Computed properties of HfZr3Nb2V2N8 (P1)

HfZr3Nb2V2N8 was built from Hf2NbVN4 (Cm; itself made from NbN by substitution) by replacing 75% of the Hf by Zr in an ordered pattern.

We optimised the atoms and lattice with plane-wave r2SCAN in our DFT code. For comparison we relaxed it with PBEsol (our DFT code), the machine-learned potential MACE-MPA-0 and SOGGA (VASP).

Computing times, on virtual CPUs of a shared AMD EPYC server
Method | k-points | One run
r2SCAN (our DFT code) | 7×6×6 | 3 min on 2 CPUs
PBEsol (our DFT code) | 7×6×6 | 3.7 min on 1 CPU
SOGGA (VASP) | 7×6×6 | not given
r2SCAN+rVV10 (our DFT code) | 7×6×6 | 2.9 min on 2 CPUs
HSE06 (our DFT code) | 7×6×6 | 1.8 min on 16 CPUs
MACE-MPA-0 | n/a | under 1 s on 1 CPU
One run is the wall time to compute the 16-atom cell from scratch, at fixed geometry with those k-points, plus any analysis of its bands, orbitals and charges, which differs between methods.

SOGGA is a GGA for solids, which keeps the gradient expansion to second order. The density of states is a broadened average over interpolated bands, and can be 20% or more from the value at the Fermi level itself.

Triclinic, P1 (No. 1), with a = 5.402 Å, b = 6.278 Å, c = 6.372 Å, α = 119.5°, β = 90.7°, γ = 106.9°
N (0.002, 0.000, 0.999), (0.004, 0.497, 0.994), (0.996, 0.499, 0.504), (0.995, 0.002, 0.502), (0.491, 0.488, 0.741), (0.488, 0.999, 0.742), (0.496, 0.504, 0.257), (0.500, 0.001, 0.255)
V (0.308, 0.768, 0.887), (0.302, 0.274, 0.892)
Nb (0.712, 0.236, 0.111), (0.713, 0.730, 0.110)
Zr (0.757, 0.761, 0.644), (0.238, 0.240, 0.361), (0.236, 0.740, 0.363)
Hf (0.761, 0.260, 0.639)

Formation energy (eV/atom): r2SCAN gives −1.538, PBEsol gives −1.521, MACE-MPA-0 gives −1.357, SOGGA gives −1.570
Volume per atom (Å³): r2SCAN gives 11.05, PBEsol gives 10.76, MACE-MPA-0 gives 11.17, SOGGA gives 10.67
Density of states within 0.4 eV of E_F (states/eV per atom): r2SCAN gives 0.26, PBEsol gives 0.33, SOGGA gives 0.33

It has no band gap in r2SCAN.